Relaxed structures: BaV3O8

In BaV3O8, one Ba atom in 4 was replaced by K, Sr or La. All runs used one cell of 48 atoms, in which the atoms and the lattice relaxed.

K substituting for Ba in BaV3O8 (P21/m), 1 in 4, spin-polarized, relaxed in r2SCAN:
48
Lattice="-7.4123 5.4919 0.013 -7.4123 -5.4919 0.013 4.982 0 7.9242" pbc="T T T"
O -10.601 -1.373 0.097
O -3.27 -1.373 0.081
O -6.282 4.119 0.523
O -6.479 -1.373 0.552
V -8.243 -4.07 1.1
V -8.243 1.325 1.1
O -6.507 -4.109 1.543
V -4.751 -4.108 1.456
O -6.507 1.363 1.543
V -4.751 1.362 1.456
O -1.506 -0.025 1.705
O -8.918 2.771 1.718
O -9.021 -2.742 1.86
O -9.021 -0.004 1.86
V -2.789 -1.373 2.205
V -10.252 -1.373 2.296
O -4.143 -2.763 2.366
O -11.661 -0.006 2.392
O -4.143 0.017 2.366
O -4.248 2.752 2.379
Ba -6.745 4.119 3.149
K -6.754 -1.373 3.218
O -2.327 -1.373 3.778
O -9.961 -1.373 3.895
O -0.025 1.278 4.114
O -7.437 1.468 4.127
Ba -3.081 -4.075 4.765
Ba -3.081 1.329 4.765
O -5.642 -2.764 5.593
O -5.642 0.018 5.593
O 1.811 0 5.563
O -5.602 2.746 5.577
V -7.021 1.378 5.697
V 0.391 1.368 5.684
O -8.316 0.028 6.135
O -0.904 2.718 6.122
O -0.88 -2.766 6.194
O -0.88 0.02 6.194
O -3.34 -1.373 6.305
V -5.099 -1.373 6.479
V -5.091 4.119 6.507
O -3.334 4.119 6.499
V -1.574 4.119 6.848
V -1.621 -1.373 6.87
O -3.454 -4.016 7.411
O -3.454 1.27 7.411
O -6.621 1.368 7.866
O 0.791 1.378 7.853

K substituting for Ba in BaV3O8 (P21/m), 1 in 4, spin-polarized, relaxed in PBEsol:
48
Lattice="-7.3888 5.4635 0.036 -7.3888 -5.4635 0.036 4.9415 0 7.8543" pbc="T T T"
O -10.572 -1.366 0.135
O -3.262 -1.366 0.099
O -6.259 4.098 0.547
O -6.476 -1.366 0.583
V -8.209 -4.049 1.117
V -8.209 1.317 1.117
V -4.722 -4.084 1.47
V -4.722 1.352 1.47
O -6.477 -4.079 1.569
O -6.477 1.348 1.569
O -1.498 -0.04 1.693
O -8.887 2.772 1.729
O -8.998 -2.723 1.87
O -8.998 -0.008 1.87
V -2.754 -1.366 2.22
V -10.215 -1.366 2.33
O -4.094 -2.742 2.382
O -11.611 -0.009 2.435
O -4.094 0.01 2.382
O -4.222 2.741 2.399
Ba -6.72 4.098 3.134
K -6.747 -1.366 3.213
O -2.278 -1.366 3.793
O -9.902 -1.366 3.931
O -0.083 1.252 4.058
O -7.472 1.48 4.094
Ba -3.088 -4.05 4.75
Ba -3.088 1.319 4.75
O 1.757 0.007 5.504
O -5.632 2.725 5.54
O -5.677 -2.758 5.555
O -5.677 0.027 5.555
V 0.35 1.356 5.628
V -7.038 1.376 5.664
O -8.31 0.039 6.11
O -0.922 2.693 6.074
O -0.9 -2.762 6.164
O -3.366 -1.366 6.249
O -0.9 0.03 6.164
V -5.122 -1.366 6.441
V -5.111 4.098 6.473
O -3.355 4.098 6.457
V -1.654 -1.366 6.827
V -1.6 4.098 6.8
O -3.46 -3.994 7.352
O -3.46 1.262 7.352
O -6.624 1.358 7.825
O 0.765 1.373 7.789

Sr substituting for Ba in BaV3O8 (P21/m), 1 in 4, spin-polarized, relaxed in r2SCAN:
48
Lattice="-7.4007 5.5289 0.0082 -7.3998 -5.5275 0.0273 4.9684 -0.0139 7.7933" pbc="T T T"
O -10.59 -1.384 0.119
O -3.302 -1.384 0.093
O -6.374 -1.403 0.597
O -6.266 4.12 0.562
V -8.267 -4.126 1.111
V -8.27 1.372 1.089
V -4.764 -4.147 1.444
V -4.761 1.401 1.433
O -6.513 -4.236 1.462
O -6.516 1.438 1.461
O -1.596 0.003 1.739
O -8.868 -0.044 1.848
O -8.993 2.762 1.77
O -8.87 -2.72 1.887
V -2.903 -1.378 2.199
V -10.208 -1.375 2.275
O -4.318 -2.747 2.379
O -11.601 0.037 2.377
O -4.315 0.001 2.372
O -4.206 2.747 2.363
Sr -6.695 -1.282 3.045
Ba -6.803 4.149 3.14
O -2.438 -1.368 3.772
O -9.893 -1.356 3.879
O -7.389 1.325 4.019
O -0.004 1.332 4.003
Ba -3.065 -4.133 4.696
Ba -3.048 1.367 4.677
O -5.603 -2.761 5.442
O -5.603 -0.039 5.442
O 1.816 -0.027 5.447
O -5.587 2.759 5.451
V -6.983 1.358 5.609
V 0.417 1.378 5.583
O -0.881 -2.781 6.041
O -0.902 2.736 6.026
O -8.311 0.023 6.093
O -0.891 0.009 6.085
O -3.311 -1.399 6.299
V -5.07 -1.4 6.375
V -5.091 4.13 6.391
O -3.337 4.13 6.43
V -1.578 -1.397 6.765
V -1.57 4.132 6.754
O -3.549 -4.074 7.3
O -3.549 1.309 7.278
O -6.58 1.378 7.731
O 0.822 1.378 7.715

Sr substituting for Ba in BaV3O8 (P21/m), 1 in 4, spin-polarized, relaxed in PBEsol:
48
Lattice="-7.3786 5.5145 0.0675 -7.3487 -5.4742 0.0524 4.8993 -0.0028 7.7287" pbc="T T T"
O -3.283 -1.374 0.113
O -10.535 -1.361 0.167
O -6.259 4.01 0.616
O -6.377 -1.433 0.659
V -8.196 -4.046 1.149
V -8.216 1.42 1.118
O -6.454 -4.239 1.509
V -4.703 -4.115 1.458
V -4.715 1.404 1.47
O -6.476 1.357 1.57
O -1.603 0.016 1.706
O -8.87 0.004 1.838
O -8.919 2.824 1.8
O -8.815 -2.647 1.941
V -2.843 -1.358 2.215
V -10.14 -1.332 2.341
O -4.204 -2.735 2.397
O -11.528 0.038 2.445
O -4.243 -0.001 2.4
O -4.146 2.746 2.415
Sr -6.721 -1.039 3.042
Ba -6.787 4.188 3.156
O -2.351 -1.339 3.784
O -9.774 -1.269 3.936
O -0.126 1.246 3.973
O -7.487 1.351 4.04
Ba -3.084 -4.101 4.708
Ba -3.046 1.333 4.679
O -5.658 -2.727 5.412
O -5.668 0.01 5.421
O 1.735 0.002 5.402
O -5.658 2.772 5.444
V 0.343 1.373 5.537
V -7.027 1.391 5.625
O -0.925 -2.766 6.03
O -0.952 2.719 5.972
O -0.919 0.033 6.123
O -3.353 -1.322 6.238
O -8.299 0.068 6.16
V -5.114 -1.362 6.348
V -5.14 4.135 6.396
O -3.384 4.168 6.396
V -1.627 4.1 6.739
V -1.634 -1.382 6.755
O -3.534 1.398 7.232
O -3.545 -3.951 7.269
O -6.584 1.406 7.73
O 0.761 1.403 7.674

La substituting for Ba in BaV3O8 (P21/m), 1 in 4, spin-polarized, relaxed in r2SCAN:
48
Lattice="-7.3948 5.497 -0.0556 -7.3948 -5.497 -0.0556 5.042 0 7.8187" pbc="T T T"
O -10.641 -1.374 0.073
O -3.111 -1.374 0.063
O -6.218 -1.374 0.516
O -6.747 4.123 0.573
V -8.231 -4.242 0.984
V -8.231 1.494 0.984
O -6.494 -4.298 1.416
V -4.745 -4.15 1.409
V -4.745 1.402 1.409
O -6.494 1.549 1.416
O -8.721 -2.688 1.514
O -8.721 -0.061 1.514
O -1.677 0.065 1.939
O -9.072 2.683 1.884
V -10.133 -1.374 2.013
V -2.996 -1.374 2.245
O -4.417 -2.719 2.347
O -11.488 0.028 2.284
O -4.417 -0.029 2.347
O -4.094 2.72 2.339
La -6.925 -1.374 2.806
Ba -6.902 4.123 3.195
O -9.413 -1.374 3.555
O -2.605 -1.374 3.836
O -7.311 1.001 3.936
O 0.084 1.748 3.991
Ba -2.956 -4.179 4.61
Ba -2.956 1.43 4.61
O -5.579 2.758 5.34
O -5.421 -2.752 5.449
O -5.421 0.003 5.449
O 1.816 -0.01 5.395
V -6.888 1.294 5.535
V 0.507 1.454 5.591
O -0.816 -2.77 5.891
O -0.816 0.021 5.891
O -3.256 4.123 5.982
O -8.203 0.014 6.154
O -0.808 2.735 6.21
V -5 4.123 6.252
V -4.942 -1.374 6.367
O -3.186 -1.374 6.447
V -1.438 -1.374 6.688
V -1.614 4.123 6.758
O -3.449 -4.377 7.204
O -3.449 1.629 7.204
O 0.899 1.327 7.711
O -6.496 1.421 7.655

La substituting for Ba in BaV3O8 (P21/m), 1 in 4, spin-polarized, relaxed in PBEsol:
48
Lattice="-7.3708 5.4592 -0.0353 -7.3708 -5.4592 -0.0353 5.0047 0 7.7476" pbc="T T T"
O -10.612 -1.365 0.109
O -3.102 -1.365 0.082
O -6.194 -1.365 0.537
O -6.735 4.094 0.605
V -8.191 -4.218 0.996
V -8.191 1.488 0.996
V -4.712 -4.121 1.416
V -4.712 1.391 1.416
O -6.465 -4.262 1.452
O -8.702 -2.659 1.52
O -8.702 -0.071 1.52
O -6.465 1.533 1.452
O -1.671 0.048 1.923
O -9.042 2.682 1.888
V -10.089 -1.365 2.04
V -2.97 -1.365 2.255
O -11.404 0.02 2.305
O -4.033 2.71 2.341
O -4.36 -2.699 2.363
O -4.36 -0.031 2.363
La -6.954 -1.365 2.8
Ba -6.944 4.094 3.201
O -9.345 -1.365 3.581
O -2.549 -1.365 3.848
O -7.342 0.984 3.907
O 0.029 1.745 3.942
Ba -2.955 -4.162 4.586
Ba -2.955 1.432 4.586
O 1.756 0.001 5.332
O -5.615 2.728 5.297
O -5.455 -2.743 5.416
O -5.455 0.013 5.416
V -6.9 1.284 5.502
V 0.471 1.446 5.538
O -0.837 -2.764 5.847
O -0.837 0.035 5.847
O -3.274 4.094 5.919
O -8.188 0.021 6.132
O -0.817 2.708 6.167
V -5.019 4.094 6.213
V -4.961 -1.365 6.329
O -3.206 -1.365 6.403
V -1.464 -1.365 6.639
V -1.643 4.094 6.713
O -3.442 -4.352 7.139
O -3.442 1.622 7.139
O 0.87 1.316 7.632
O -6.501 1.413 7.597
